Orthorhombic TaCoNi2Si5 from first principles

This crystal was derived from MoCoNi2Si5 (Imm2; itself made from NiSi2 by substitution) by replacing Mo by Ta.

VASP relaxed the cell in r2SCAN, with PBE PAW potentials (Si, Co, Ni, Ta_pv), a 450 eV cutoff, Gaussian smearing of 0.1 eV. A copy was also relaxed with PBEsol (GPAW), the machine-learned potential PET-OMat-S and SOGGA11 (VASP).

Computing times, on virtual CPUs of a shared Intel Xeon server
Method | k-points | One run
r2SCAN (VASP) | 8×8×8 | not given
PBEsol (GPAW) | 8×8×8 | 6.8 min on 8 CPUs
SOGGA11 (VASP) | 8×8×8 | not given
PET-OMat-S | n/a | under 1 s on 1 CPU
One run is the wall time to compute the 9-atom cell from scratch, at fixed geometry with those k-points, plus any analysis of its bands, orbitals and charges, which differs between methods.

The properties listed below are for a state with no moment on Co or Ni. SOGGA11 is a GGA of the Minnesota family, which keeps the gradient expansion to second order and was otherwise fitted to molecules. The density of states is a broadened average over interpolated bands, and can be 20% or more from the value at the Fermi level itself.

The crystal is orthorhombic (Imm2). Its primitive cell in POSCAR format:
TaCoNi2Si5
1.0
3.8407 0 0
0 0 -3.8498
1.9203 8.2819 1.9249
Si Co Ni Ta
5 1 2 1
Direct
0.9161 0.5839 0.1677
0.7555 0.7445 0.4889
0.2515 0.2485 0.4971
0.5803 0.9197 0.8393
0.4134 0.0866 0.1733
0.9951 0.0049 0.0099
0.3331 0.6669 0.3339
0.6732 0.3268 0.6535
0.0818 0.4182 0.8364

Method | Formation energy (eV/atom) | Volume per atom (Å³) | Bulk modulus (GPa) | Density of states at E_F (states/eV per atom)
r2SCAN | −0.378 | 13.61 | n/a | 0.27
PBEsol | −0.469 | 13.63 | n/a | 0.31
PET-OMat-S | −0.392 | 13.89 | 158 | n/a
SOGGA11 | −0.345 | 14.41 | n/a | 0.35

It has no band gap in r2SCAN.

At 0 K, PET-OMat-S finds no imaginary vibration in a supercell of 36 atoms.